Tetragonal Ca2AlTaO6 from first principles

This crystal was modelled from Pb2InTaO6 (P4/mmm; itself made from PbTiO3 by substitution) by replacing Pb by Ca, then replacing In by Al.

Quantum ESPRESSO relaxed the cell in PBE, with PseudoDojo 0.4.1 norm-conserving PBE pseudopotentials, cutoffs of 80 Ry for the orbitals and 320 Ry for the density, and Gaussian smearing of 0.02 eV. That geometry also served for the hybrid HSEsol (our DFT code). A copy was also relaxed with the machine-learned potential SevenNet-0.

Computing times, on virtual CPUs of a shared Intel Xeon (Granite Rapids) server
Method | k-points | One run
PBE (Quantum ESPRESSO) | 7×7×3 | not given
r2SCAN+D3(BJ) (our DFT code) | 7×7×3 | 19 s on 1 CPU
HSEsol (our DFT code) | 4×4×2 | 56 s on 1 CPU
SevenNet-0 | n/a | under 1 s on 1 CPU
One run is the wall time to compute the 10-atom cell from scratch, at fixed geometry with those k-points, plus any analysis of its bands, orbitals and charges, which differs between methods.

A machine-learned potential finds that this structure, once disturbed, distorts and gains at least 56 meV per atom.

Property | Method and value
Band gap (eV) | PBE gives 1.82, HSEsol gives 2.96
Formation energy (eV/atom) | PBE gives −2.982, SevenNet-0 gives −3.028
Volume per atom (Å³) | PBE gives 11.78, SevenNet-0 gives 11.89
Bulk modulus (GPa) | SevenNet-0 gives 181
Shear modulus (GPa) | SevenNet-0 gives 98

In PBE the gap is indirect.

At 0 K, PBE in our DFT code finds it unstable, with imaginary vibration at the zone centre (down to 71i cm⁻¹).

data_Ca2AlTaO6
_symmetry_space_group_name_H-M 'P4/mmm'
_symmetry_Int_Tables_number 123
_cell_length_a 3.896
_cell_length_b 3.896
_cell_length_c 7.76
_cell_angle_alpha 90
_cell_angle_beta 90
_cell_angle_gamma 90
loop_
_atom_site_label
_atom_site_fract_x
_atom_site_fract_y
_atom_site_fract_z
O1 0 0.5 0
O2 0.5 0.5 0.2463
O3 0 0.5 0.5
Al1 0.5 0.5 0
Ta1 0.5 0.5 0.5
Ca1 0 0 0.2042

Ta has 6 O at 1.95 to 1.97 Å.